Relaxed structures: MoRu

In MoRu, one Mo atom in 18 was replaced by Cr, Nb or W. All runs used one cell of 36 atoms, in which the atoms and the lattice relaxed.

MoRu (P-6m2), relaxed in r2SCAN:
{"group": "P-6m2", "cell": {"a": 2.753, "c": 4.427}, "sites": [["Mo", "1b", 0, 0, 0.5], ["Ru", "1e", "2/3", "1/3", 0]]}

MoRu (P-6m2), relaxed in r2SCAN+rVV10:
{"group": "P-6m2", "cell": {"a": 2.745, "c": 4.416}, "sites": [["Mo", "1b", 0, 0, 0.5], ["Ru", "1e", "2/3", "1/3", 0]]}

Cr substituting for Mo in MoRu (P-6m2), 1 in 18, relaxed in r2SCAN:
{"group": "P-6m2", "cell": {"a": 8.236, "c": 8.835}, "sites": [["Cr", "1a", 0, 0, 0], ["Mo", "1b", 0, 0, 0.5], ["Mo", "1c", "1/3", "2/3", 0], ["Mo", "1d", "1/3", "2/3", 0.5], ["Mo", "1e", "2/3", "1/3", 0], ["Mo", "1f", "2/3", "1/3", 0.5], ["Mo", "6l", 0.329, 0, 0], ["Mo", "6m", 0.3335, 0.0007, 0.5], ["Ru", "6n", 0.2191, 0.1096, 0.2458], ["Ru", "6n", 0.2224, 0.4448, 0.2511], ["Ru", "6n", 0.5554, 0.1108, 0.2494]]}

Cr substituting for Mo in MoRu (P-6m2), 1 in 18, relaxed in PBEsol:
{"group": "P-6m2", "cell": {"a": 8.198, "c": 8.787}, "sites": [["Cr", "1a", 0, 0, 0], ["Mo", "1b", 0, 0, 0.5], ["Mo", "1c", "1/3", "2/3", 0], ["Mo", "1d", "1/3", "2/3", 0.5], ["Mo", "1e", "2/3", "1/3", 0], ["Mo", "1f", "2/3", "1/3", 0.5], ["Mo", "6l", 0.3293, 0.0001, 0], ["Mo", "6m", 0.3335, 0.0006, 0.5], ["Ru", "6n", 0.2192, 0.1096, 0.2462], ["Ru", "6n", 0.2224, 0.4447, 0.2508], ["Ru", "6n", 0.5554, 0.1108, 0.2494]]}

Cr substituting for Mo in MoRu (P-6m2), 1 in 18, relaxed in r2SCAN+rVV10:
{"group": "P-6m2", "cell": {"a": 8.215, "c": 8.814}, "sites": [["Cr", "1a", 0, 0, 0], ["Mo", "1b", 0, 0, 0.5], ["Mo", "1c", "1/3", "2/3", 0], ["Mo", "1d", "1/3", "2/3", 0.5], ["Mo", "1e", "2/3", "1/3", 0], ["Mo", "1f", "2/3", "1/3", 0.5], ["Mo", "6l", 0.3291, 0, 0], ["Mo", "6m", 0.3336, 0.0007, 0.5], ["Ru", "6n", 0.2192, 0.1096, 0.2459], ["Ru", "6n", 0.2224, 0.4448, 0.251], ["Ru", "6n", 0.5554, 0.1109, 0.2494]]}

Nb substituting for Mo in MoRu (P-6m2), 1 in 18, relaxed in r2SCAN:
{"group": "P-6m2", "cell": {"a": 8.27, "c": 8.866}, "sites": [["Mo", "1b", 0, 0, 0.5], ["Mo", "1c", "1/3", "2/3", 0], ["Mo", "1d", "1/3", "2/3", 0.5], ["Mo", "1e", "2/3", "1/3", 0], ["Mo", "1f", "2/3", "1/3", 0.5], ["Mo", "6l", 0.336, 0.0003, 0], ["Mo", "6m", 0.0003, 0.3333, 0.5], ["Nb", "1a", 0, 0, 0], ["Ru", "6n", 0.2221, 0.4442, 0.2495], ["Ru", "6n", 0.2243, 0.1121, 0.2535], ["Ru", "6n", 0.5557, 0.1114, 0.2504]]}

Nb substituting for Mo in MoRu (P-6m2), 1 in 18, relaxed in PBEsol:
{"group": "P-6m2", "cell": {"a": 8.229, "c": 8.813}, "sites": [["Mo", "1b", 0, 0, 0.5], ["Mo", "1c", "1/3", "2/3", 0], ["Mo", "1d", "1/3", "2/3", 0.5], ["Mo", "1e", "2/3", "1/3", 0], ["Mo", "1f", "2/3", "1/3", 0.5], ["Mo", "6l", 0.3358, 0.0003, 0], ["Mo", "6m", 0.0003, 0.3333, 0.5], ["Nb", "1a", 0, 0, 0], ["Ru", "6n", 0.2221, 0.4441, 0.2497], ["Ru", "6n", 0.2242, 0.1121, 0.2531], ["Ru", "6n", 0.5557, 0.1114, 0.2504]]}

Nb substituting for Mo in MoRu (P-6m2), 1 in 18, relaxed in r2SCAN+rVV10:
{"group": "P-6m2", "cell": {"a": 8.248, "c": 8.845}, "sites": [["Mo", "1b", 0, 0, 0.5], ["Mo", "1c", "1/3", "2/3", 0], ["Mo", "1d", "1/3", "2/3", 0.5], ["Mo", "1e", "2/3", "1/3", 0], ["Mo", "1f", "2/3", "1/3", 0.5], ["Mo", "6l", 0.3359, 0.0003, 0], ["Mo", "6m", 0.0003, 0.3333, 0.5], ["Nb", "1a", 0, 0, 0], ["Ru", "6n", 0.2221, 0.4442, 0.2496], ["Ru", "6n", 0.2242, 0.1121, 0.2534], ["Ru", "6n", 0.5557, 0.1114, 0.2504]]}

W substituting for Mo in MoRu (P-6m2), 1 in 18, relaxed in r2SCAN:
{"group": "P-6m2", "cell": {"a": 8.258, "c": 8.858}, "sites": [["Mo", "1b", 0, 0, 0.5], ["Mo", "1c", "1/3", "2/3", 0], ["Mo", "1d", "1/3", "2/3", 0.5], ["Mo", "1e", "2/3", "1/3", 0], ["Mo", "1f", "2/3", "1/3", 0.5], ["Mo", "6l", 0.0002, 0.3336, 0], ["Mo", "6m", 0.3334, 0.0001, 0.5], ["Ru", "6n", 0.2222, 0.1111, 0.25], ["Ru", "6n", 0.2223, 0.4446, 0.2504], ["Ru", "6n", 0.5556, 0.1111, 0.25], ["W", "1a", 0, 0, 0]]}

W substituting for Mo in MoRu (P-6m2), 1 in 18, relaxed in PBEsol:
{"group": "P-6m2", "cell": {"a": 8.219, "c": 8.806}, "sites": [["Mo", "1b", 0, 0, 0.5], ["Mo", "1c", "1/3", "2/3", 0], ["Mo", "1d", "1/3", "2/3", 0.5], ["Mo", "1e", "2/3", "1/3", 0], ["Mo", "1f", "2/3", "1/3", 0.5], ["Mo", "6l", 0.0002, 0.3337, 0], ["Mo", "6m", 0.3334, 0.0001, 0.5], ["Ru", "6n", 0.2223, 0.1111, 0.2501], ["Ru", "6n", 0.2223, 0.4446, 0.2503], ["Ru", "6n", 0.5556, 0.1111, 0.25], ["W", "1a", 0, 0, 0]]}

W substituting for Mo in MoRu (P-6m2), 1 in 18, relaxed in r2SCAN+rVV10:
{"group": "P-6m2", "cell": {"a": 8.237, "c": 8.837}, "sites": [["Mo", "1b", 0, 0, 0.5], ["Mo", "1c", "1/3", "2/3", 0], ["Mo", "1d", "1/3", "2/3", 0.5], ["Mo", "1e", "2/3", "1/3", 0], ["Mo", "1f", "2/3", "1/3", 0.5], ["Mo", "6l", 0.0002, 0.3336, 0], ["Mo", "6m", 0.3334, 0.0001, 0.5], ["Ru", "6n", 0.2222, 0.1111, 0.25], ["Ru", "6n", 0.2223, 0.4446, 0.2504], ["Ru", "6n", 0.5556, 0.1111, 0.25], ["W", "1a", 0, 0, 0]]}
